MgCd2Hg2Se5 (I-4m2)

The starting structure is a calculated one, made by putting other elements into a structure from the Materials Project or the Crystallography Open Database and relaxing it with the learned potential PET-OMat.

How was it computed?
We optimised the atoms and lattice with plane-wave r2SCAN in VASP, keeping the symmetry. We then ran the hybrid HSE06 (VASP) on the result. For comparison we relaxed it with PBEsol (VASP) and the machine-learned potential MACE-MPA-0.

Computing times, on virtual CPUs of a shared Intel Xeon server
Method | k-points | One run
r2SCAN (VASP) | 6×6×6 | 6.8 min on 1 CPU
PBEsol (VASP) | 6×6×6 | 2.7 min on 1 CPU
mTASK (VASP) | 6×6×6 | 6.1 min on 1 CPU
rSCAN (VASP) | 6×6×6 | 16 min on 1 CPU
HSE06 (VASP) | 4×4×4 | 7.8 min on 16 CPUs
MACE-MPA-0 | n/a | under 1 s on 1 CPU
One run is the wall time to compute the 10-atom cell from scratch, at fixed geometry with those k-points, plus any analysis of its bands, orbitals and charges, which differs between methods. Semilocal runs correct the energies, forces and stresses of HSE06 (VASP) for a coarse k-mesh, and a single run's time leaves them out.

Spin-orbit coupling is left out of the properties listed below, though the crystal holds Hg. The HSE06 k-mesh is coarse, which can put its gap about 0.05 eV off.

Where are the atoms?
Tetragonal, I-4m2 (No. 119), with a = 4.335 Å, c = 30.479 Å
Mg 2a (0, 0, 0)
Se 2c (0, 1/2, 1/4), 4f (0, 1/2, 0.0459), 4f (1/2, 0, 0.1470)
Cd 4e (0, 0, 0.4034)
Hg 4e (0, 0, 0.1986)

Mg has 4 Se at 2.58 Å; Cd has 4 Se at 2.66 Å; Hg has 4 Se at 2.67 to 2.68 Å.

What does the calculation predict?
Property | Method and value
Band gap (eV) | r2SCAN gives 0.50, HSE06 gives 0.96, PBEsol gives 0.08
Formation energy (eV/atom) | r2SCAN gives −0.686, PBEsol gives −0.542, MACE-MPA-0 gives −0.587
Volume per atom (Å³) | r2SCAN gives 28.64, PBEsol gives 28.11, MACE-MPA-0 gives 30.00
Bulk modulus (GPa) | PBEsol gives 51, MACE-MPA-0 gives 39
Harmonic-mean electron mass (m_e) | r2SCAN gives 0.067
Harmonic-mean hole mass (m_e) | r2SCAN gives 0.19

In r2SCAN the gap is direct; the valence edge is mainly Se p.

What is known of its stability?
At 0 K, PBEsol finds no imaginary vibration at the zone centre.